Computed properties of Sr2ScIn3O8 (Cm)

This crystal was modelled from SrSc2O4 (Cmcm) by replacing 75% of the Sc by In in an ordered pattern.

How was it computed?
The geometry is from r2SCAN (500 eV cutoff) under symmetry constraints. Single-point runs followed with the hybrid HSE06. Values from PBEsol follow a separate relaxation.

Computing times, on virtual CPUs of a shared AMD EPYC server
Method | k-points | One run
r2SCAN | 9×9×3 | 3.1 min on 1 CPU
PBEsol | 9×9×3 | 1.9 min on 1 CPU
r2SCAN+D3(BJ)-ATM | 9×9×3 | 1.8 min on 1 CPU
r2SCANh | 5×5×2 | 87 s on 2 CPUs
HSE06 | 5×5×2 | 74 s on 2 CPUs
One run is the wall time to compute the 14-atom cell from scratch, at fixed geometry with those k-points, plus any analysis of its bands, orbitals and charges, which differs between methods.

Where are the atoms?
The crystal is monoclinic, Cm (No. 8), with a = 10.645 Å, b = 3.255 Å, c = 10.680 Å, β = 90.1°. Its sites are O 2a (0.0025, 0, 0.0046), 2a (0.0006, 0, 0.4989), 2a (0.4433, 0, 0.7512), 2a (0.5612, 0, 0.2459), 2a (0.2712, 0, 0.3915), 2a (0.7305, 0, 0.6068), 2a (0.7298, 0, 0.8951), 2a (0.2606, 0, 0.1065); In 2a (0.3638, 0, 0.9305), 2a (0.6356, 0, 0.4278), 2a (0.3657, 0, 0.5709); Sc 2a (0.6331, 0, 0.0707); Sr 2a (0.1129, 0, 0.7509), 2a (0.8892, 0, 0.2485).

What is known of its stability?
At 0 K, r2SCAN finds no imaginary vibration at the zone centre. Its r2SCAN energy of mixing from SrSc2O4 and SrIn2O4 in the Cmcm structure is +8 meV/atom.

What does the calculation predict?
Band gap (eV): r2SCAN gives 2.84, HSE06 gives 3.73, PBEsol gives 2.22
Formation energy (eV/atom): r2SCAN gives −2.551, PBEsol gives −2.352
Volume per atom (Å³): r2SCAN gives 13.21, PBEsol gives 13.10
Mean static permittivity: r2SCAN gives 18.0, PBEsol gives 20.0
Bulk modulus (GPa): PBEsol gives 143

In r2SCAN the gap is nearly direct; the valence edge is mainly O p.